Relaxed structures: HfWO4

Films of HfWO4 with (100) faces were cut to different thicknesses. Each has the bulk's composition, and bare surfaces. Indices refer to the conventional cell of the ordered crystal (P-1). The in-plane lattice was held at the bulk's, and all atoms relaxed.

The (100) surface of HfWO4 (P-1), 5.0 Å film, relaxed in PBE:
12
Lattice="5.1384 -0.0005 0 -1.2198 5.2246 0 0 0 17.5557" pbc="T T F"
O 3.992 1.355 6.641
Hf 2.742 4.621 7.019
O 1.778 2.788 7.573
O 0.893 5.165 7.633
O 4.081 3.583 8.191
W 3.26 1.615 8.421
W 0.67 3.641 9.135
O -0.152 1.672 9.365
O 3.036 0.09 9.922
O 2.152 2.468 9.983
Hf 1.188 0.635 10.536
O -0.063 3.9 10.915

The (100) surface of HfWO4 (P-1), 10.0 Å film, relaxed in PBE:
24
Lattice="5.1384 -0.0005 0 -1.2198 5.2246 0 0 0 22.5687" pbc="T T F"
O 4.057 1.226 6.648
Hf 2.575 4.437 7.06
O 1.683 2.604 7.519
O 1.971 0.059 7.693
O 4.158 3.474 7.854
W 3.321 1.559 8.33
W 0.661 3.726 8.939
O -0.184 1.802 9.463
O 2.845 0.186 9.984
O 2.11 2.775 10.047
O -0.62 4.398 10.428
Hf 1.155 1.109 11.025
Hf 2.786 4.179 11.543
O 4.561 0.889 12.14
O 1.83 2.513 12.521
O 1.096 5.101 12.584
O 4.125 3.485 13.106
W 3.28 1.562 13.63
W 0.62 3.728 14.239
O -0.218 1.813 14.715
O 3.189 0.004 14.876
O 2.258 2.683 15.05
Hf 1.366 0.85 15.508
O -0.116 4.061 15.921

The (100) surface of HfWO4 (P-1), 15.0 Å film, relaxed in PBE:
36
Lattice="5.1384 -0.0005 0 -1.2198 5.2246 0 0 0 27.5817" pbc="T T F"
O 4.045 1.21 6.637
Hf 2.561 4.423 7.067
O 1.673 2.587 7.523
O 1.961 0.051 7.697
O 4.162 3.459 7.825
W 3.322 1.555 8.319
W 0.645 3.718 8.936
O -0.205 1.802 9.466
O 2.846 0.176 9.993
O 2.101 2.758 10.061
O -0.633 4.404 10.408
Hf 1.157 1.102 11.018
Hf 2.746 4.182 11.512
O 4.625 0.825 12.164
O 1.688 2.556 12.623
O 1.066 5.194 12.596
O 4.049 3.396 12.965
W 3.329 1.606 13.547
W 0.623 3.713 14.035
O -0.097 1.923 14.616
O 2.886 0.125 14.986
O 2.264 2.763 14.958
O -0.674 4.494 15.417
Hf 1.206 1.137 16.069
Hf 2.795 4.217 16.564
O 4.585 0.915 17.174
O 1.851 2.561 17.521
O 1.106 5.143 17.589
O 4.157 3.517 18.116
W 3.307 1.601 18.645
W 0.63 3.764 19.263
O -0.21 1.86 19.757
O 3.21 0.044 19.885
O 2.278 2.732 20.059
Hf 1.391 0.896 20.515
O -0.093 4.109 20.945
